Relaxed structures: TiTa

Biaxial strain was applied to TiTa in the (001) plane. Positive strain is tensile. Indices refer to the conventional cell of the ordered crystal (Cmmm). On the cubic axes of the simpler crystal in which Ti and Ta aren't told apart, (001) is of the type {110}. The atoms and the rest of the lattice relaxed, so that the only stress is the imposed one.

TiTa (Cmmm), +1% biaxial strain in the (001) plane, relaxed in PBEsol (VASP):
{"group": "Cmmm", "cell": {"a": 3.261, "b": 4.638, "c": 4.533}, "sites": [["Ta", "2a", 0, 0, 0], ["Ti", "2c", 0, 0.5, 0.5]]}

TiTa (Cmmm), +2% biaxial strain in the (001) plane, relaxed in PBEsol (VASP):
{"group": "Cmmm", "cell": {"a": 3.293, "b": 4.683, "c": 4.472}, "sites": [["Ta", "2a", 0, 0, 0], ["Ti", "2c", 0, 0.5, 0.5]]}

TiTa (Cmmm), +3% biaxial strain in the (001) plane, relaxed in PBEsol (VASP):
{"group": "Cmmm", "cell": {"a": 3.325, "b": 4.729, "c": 4.416}, "sites": [["Ta", "2a", 0, 0, 0], ["Ti", "2c", 0, 0.5, 0.5]]}

TiTa (Cmmm), +3% biaxial strain in the (001) plane, other dimensions held, relaxed in PBEsol (VASP):
{"group": "Cmmm", "cell": {"a": 3.325, "b": 4.729, "c": 4.592}, "sites": [["Ta", "2a", 0, 0, 0], ["Ti", "2c", 0, 0.5, 0.5]]}
